Ba2Pb6Se5S3 (I4/mmm)

This crystal was derived from BaSr3S4 (P4/mmm) by replacing Sr by Pb, then replacing 62.5% of the S by Se in an ordered pattern.

VASP relaxed the cell in HSE06, with PBE PAW potentials (S, Se, Ba_sv_GW, Pb_d), a 520 eV cutoff, Gaussian smearing of 0.02 eV, 25% exact exchange screened at 0.2 1/Å, and energies, forces and stresses corrected to twice the k-points along each axis by r2SCAN's change. A copy was also relaxed with r2SCAN (VASP).

Computing times, on virtual CPUs of a shared Intel Xeon server
Method | k-points | One run
HSE06 (VASP) | 2×2×2 | 8.3 min on 16 CPUs
r2SCAN (VASP) | 4×4×4 | 5 min on 8 CPUs
M06-HF (VASP) | 2×2×2 | 9.8 min on 16 CPUs
One run is the wall time to compute the 16-atom cell from scratch, at fixed geometry with those k-points, plus any analysis of its bands, orbitals and charges, which differs between methods. Semilocal runs correct the energies, forces and stresses of HSE06 (VASP) for a coarse k-mesh, and a single run's time leaves them out.

A machine-learned potential finds that this structure, once disturbed, distorts and gains at least 11 meV per atom. Spin-orbit coupling is left out of the properties listed below, though the crystal holds Pb. The formation energy's elemental references include the S8 molecule. The HSE06 k-mesh is coarse, which can put its gap about 0.1 eV off.

The crystal is tetragonal (I4/mmm). Its primitive cell in extended XYZ format, in Å:
16
Lattice="-4.4004 4.4004 0 -4.4004 -4.4004 0 4.4004 0 12.4509" pbc="T T T"
Se -2.2 -2.2 0
Se 0 0 3.227
Se -4.4 0 3.227
Se 0 0 9.224
Se -4.4 0 9.224
S -2.2 2.2 0
S -2.2 -2.2 6.245
S -2.2 2.2 6.206
Pb 0 0 6.225
Pb -4.4 0 6.225
Pb -2.2 -2.2 3.278
Pb -2.2 2.2 3.179
Pb -2.2 -2.2 9.272
Pb -2.2 2.2 9.173
Ba 0 0 0
Ba -4.4 0 0

Band gap (eV): HSE06 gives 1.41, r2SCAN gives 1.19
Formation energy (eV/atom): HSE06 gives −0.984, r2SCAN gives −1.076
Volume per atom (Å³): HSE06 gives 30.14, r2SCAN gives 30.31
Harmonic-mean electron mass (m_e): r2SCAN gives 0.171

In HSE06 the gap is direct in this ordered cell; the valence edge is mainly Se p and Pb s; the conduction edge is mainly Pb p. M06-HF typically makes a semiconductor's gap 4.5 eV too wide. The hybrid M06-HF in the program VASP disagrees on the band gap, giving 6.36 eV. PBEsol in the program VASP disagrees on the band gap, giving 0.73 eV.

At 0 K, the machine-learned potential SevenNet-0 finds it unstable, with imaginary vibration at the zone centre (down to 77i cm⁻¹).